Orthorhombic NbMo from first principles

The starting structure is that of Nb (Im-3m), with 1/2 of the Nb replaced by Mo in one ordered arrangement.

r2SCAN: meta-GGA DFT (VASP), gave the structure
PET-MAD-S 1.6: machine-learned potential, relaxed for itself

Computing times, on virtual CPUs of a shared Intel Xeon server
Method | k-points | One run
r2SCAN (VASP) | 14×14×3 | 4.1 min on 4 CPUs
PET-MAD-S 1.6 | n/a | under 1 s on 1 CPU
One run is the wall time to compute the 6-atom cell from scratch, at fixed geometry with those k-points, plus any analysis of its bands, orbitals and charges, which differs between methods.

The density of states is a broadened average over interpolated bands, and can be 20% or more from the value at the Fermi level itself.

data_NbMo
_symmetry_space_group_name_H-M 'Cmm2'
_symmetry_Int_Tables_number 35
_cell_length_a 3.214
_cell_length_b 4.583
_cell_length_c 13.607
_cell_angle_alpha 90
_cell_angle_beta 90
_cell_angle_gamma 90
loop_
_atom_site_label
_atom_site_fract_x
_atom_site_fract_y
_atom_site_fract_z
Nb1 0 0.5 0.8396
Nb2 0 0 0.6625
Nb3 0 0 0.3308
Mo1 0 0 0.006
Mo2 0 0.5 0.4971
Mo3 0 0.5 0.1641

Property | r2SCAN | PET-MAD-S 1.6
Formation energy (eV/atom) | −0.069 | −0.039
Bulk modulus (GPa) | n/a | 147
Density of states within 0.4 eV of E_F (states/eV per atom) | 0.71 | n/a

A sample of this composition has been made, with a cell that fits Im-3m (Goud, 2023).

At 0 K, PBEsol in the program VASP finds no imaginary vibration at the zone centre.